Computed properties of Cs3La3Si2I4 (Cc)

The starting structure is that of Ba3SiI2 (Fddd), with Ba replaced by equal parts of Cs and La in one ordered arrangement.

How was it computed?
Structure relaxed by PBE in our DFT code. Relaxed separately: the machine-learned potential PET-OMat-S.

Computing times, on virtual CPUs of a shared Intel Xeon (Granite Rapids) server
Method | k-points | One run
PBE (our DFT code) | 3×3×2 | 1.7 min on 6 CPUs
HSE06 (VASP) | 2×2×1 | not given
PET-OMat-S | n/a | under 1 s on 1 CPU
One run is the wall time to compute the 24-atom cell from scratch, at fixed geometry with those k-points, plus any analysis of its bands, orbitals and charges, which differs between methods.

The formation energy's elemental references include the I2 molecule.

Where are the atoms?
data_Cs3La3Si2I4
_symmetry_space_group_name_H-M 'Cc'
_symmetry_Int_Tables_number 9
_cell_length_a 10.245
_cell_length_b 14.522
_cell_length_c 15.587
_cell_angle_alpha 90
_cell_angle_beta 107.42
_cell_angle_gamma 90
loop_
_atom_site_label
_atom_site_fract_x
_atom_site_fract_y
_atom_site_fract_z
Si1 0.4243 0.6258 0.1612
Si2 0.2414 0.379 0.3233
I1 0.2447 0.1185 0.7943
I2 0.1086 0.4222 0.0371
I3 0.2117 0.131 0.5113
I4 0.4527 0.2191 0.1066
Cs1 0.3262 0.1316 0.3028
Cs2 0.3144 0.6311 0.3691
Cs3 0.1088 0.1184 0.9973
La1 0.4797 0.1759 0.6936
La2 0.3974 0.4267 0.1991
La3 0.1901 0.6435 0.0044

What does the calculation predict?
Method | Formation energy (eV/atom) | Bulk modulus (GPa)
PBE | −0.935 | n/a
PET-OMat-S | −0.932 | 15

r2SCAN in our DFT code has no result, as its electronic state failed the program's own checks.

What is known of its stability?
At 0 K, PET-OMat-S finds no imaginary vibration at the zone centre.